Relaxed structures: InGaAl3N5

In InGaAl3N5, one In atom in 4 was replaced by Zn, Hg or Pb. All runs used one cell of 40 atoms, in which the atoms and the lattice relaxed.

InGaAl3N5 (R3m), relaxed in PBE (VASP):
{"group": "R3m", "cell": {"a": 3.217, "c": 39.781}, "sites": [["Al", "3a", 0, 0, 0.1993], ["Al", "3a", 0, 0, 0.4034], ["Al", "3a", 0, 0, 0.5957], ["Ga", "3a", 0, 0, 0.8012], ["In", "3a", 0, 0, 0.999], ["N", "3a", 0, 0, 0.1517], ["N", "3a", 0, 0, 0.3564], ["N", "3a", 0, 0, 0.5479], ["N", "3a", 0, 0, 0.7516], ["N", "3a", 0, 0, 0.9437]]}

Zn substituting for In in InGaAl3N5 (R3m), 1 in 4, relaxed in PBE (VASP):
{"group": "R3m", "cell": {"a": 6.385, "c": 39.703}, "sites": [["Al", "3a", 0, 0, 0.1999], ["Al", "3a", 0, 0, 0.4038], ["Al", "3a", 0, 0, 0.5957], ["Al", "9b", 0.0049, 0.5025, 0.5965], ["Al", "9b", 0.1671, 0.3342, 0.5328], ["Al", "9b", 0.168, 0.3359, 0.7362], ["Ga", "3a", 0, 0, 0.8008], ["Ga", "9b", 0.0005, 0.5003, 0.8014], ["In", "9b", 0.1674, 0.3349, 0.3318], ["N", "3a", 0, 0, 0.1521], ["N", "3a", 0, 0, 0.3565], ["N", "3a", 0, 0, 0.5478], ["N", "3a", 0, 0, 0.7506], ["N", "3a", 0, 0, 0.9457], ["N", "9b", 0.0002, 0.5001, 0.7516], ["N", "9b", 0.0007, 0.5004, 0.5483], ["N", "9b", 0.1667, 0.3334, 0.2772], ["N", "9b", 0.167, 0.3341, 0.485], ["N", "9b", 0.1745, 0.3489, 0.6887], ["Zn", "3a", 0, 0, 0.9983]]}

Hg substituting for In in InGaAl3N5 (R3m), 1 in 4, spin-polarized, relaxed in PBE (VASP):
{"group": "R3m", "cell": {"a": 6.409, "c": 40.13}, "sites": [["Al", "3a", 0, 0, 0.4043], ["Al", "3a", 0, 0, 0.5964], ["Al", "3a", 0, 0, 0.8013], ["Al", "9b", 0.0014, 0.5007, 0.405], ["Al", "9b", 0.1668, 0.3335, 0.9289], ["Al", "9b", 0.1668, 0.3335, 0.134], ["Ga", "3a", 0, 0, 0.1981], ["Ga", "9b", 0.0007, 0.5004, 0.1985], ["Hg", "3a", 0, 0, 0.0056], ["In", "9b", 0.1674, 0.3347, 0.3347], ["N", "3a", 0, 0, 0.0604], ["N", "3a", 0, 0, 0.2472], ["N", "3a", 0, 0, 0.4518], ["N", "3a", 0, 0, 0.6434], ["N", "3a", 0, 0, 0.8485], ["N", "9b", 0.0008, 0.5004, 0.2478], ["N", "9b", 0.0022, 0.5011, 0.4525], ["N", "9b", 0.1668, 0.3335, 0.3896], ["N", "9b", 0.167, 0.334, 0.1812], ["N", "9b", 0.1704, 0.3408, 0.9755]]}

Pb substituting for In in InGaAl3N5 (R3m), 1 in 4, spin-polarized, relaxed in PBE (VASP):
{"group": "R3m", "cell": {"a": 6.437, "c": 40.167}, "sites": [["Al", "3a", 0, 0, 0.1983], ["Al", "3a", 0, 0, 0.4034], ["Al", "3a", 0, 0, 0.5956], ["Al", "9b", 0.0004, 0.5002, 0.1992], ["Al", "9b", 0.0021, 0.5011, 0.4048], ["Al", "9b", 0.1675, 0.335, 0.9279], ["Ga", "3a", 0, 0, 0.8022], ["Ga", "9b", 0.1671, 0.3342, 0.1347], ["In", "9b", 0.0006, 0.5003, 0.9988], ["N", "3a", 0, 0, 0.1512], ["N", "3a", 0, 0, 0.3564], ["N", "3a", 0, 0, 0.548], ["N", "3a", 0, 0, 0.7531], ["N", "3a", 0, 0, 0.9384], ["N", "9b", 0.0002, 0.5001, 0.9436], ["N", "9b", 0.001, 0.5005, 0.152], ["N", "9b", 0.0106, 0.5053, 0.3581], ["N", "9b", 0.1671, 0.3342, 0.0854], ["N", "9b", 0.1682, 0.3365, 0.8804], ["Pb", "3a", 0, 0, 0.9991]]}
